Computed properties of Na5Cl3I2 (C2/m)

The starting structure is that of NaCl (Fm-3m), with 2/5 of the Cl replaced by I in one ordered arrangement.

The geometry is from PBE (GPAW, 450 eV cutoff) under symmetry constraints. Single-point runs followed with the hybrid HSE06@PBE (GPAW). Values from the machine-learned potential PET-OMat-S follow a separate relaxation.

Computing times, on virtual CPUs of a shared server
Method | k-points | One run
PBE (GPAW) | 6×6×6 | 6.1 min on 4 CPUs
HSE06@PBE (GPAW) | 3×3×3 | 5.4 min on 4 CPUs
PET-OMat-S | n/a | under 1 s on 1 CPU
One run is the wall time to compute the 10-atom cell from scratch, at fixed geometry with those k-points, plus any analysis of its bands, orbitals and charges, which differs between methods.

Spin-orbit coupling is left out of the properties listed below, though the crystal holds I. The formation energy's elemental references include the I2 molecule.

Property | Method and value
Band gap (eV) | PBE gives 3.47, HSE06@PBE gives 4.37
Formation energy (eV/atom) | PBE gives −1.635, PET-OMat-S gives −1.692
Volume per atom (Å³) | PBE gives 27.75, PET-OMat-S gives 27.91
Bulk modulus (GPa) | PET-OMat-S gives 18
Harmonic-mean electron mass (m_e) | PBE gives 0.348

In PBE the gap is indirect; the valence edge is mainly I p; the conduction edge is mainly Na s, Cl s and I s.

At 0 K, PET-OMat-S finds a vibration that is very soft or unstable.

data_Na5Cl3I2
_symmetry_space_group_name_H-M 'C2/m'
_symmetry_Int_Tables_number 12
_cell_length_a 14.103
_cell_length_b 4.284
_cell_length_c 10.552
_cell_angle_alpha 90
_cell_angle_beta 119.47
_cell_angle_gamma 90
loop_
_atom_site_label
_atom_site_fract_x
_atom_site_fract_y
_atom_site_fract_z
Na1 0.3941 0 0.0855
Na2 0.2029 0 0.2659
Na3 0 0 0.5
Cl1 0 0 0
Cl2 0.7963 0 0.1842
I1 0.6017 0 0.3931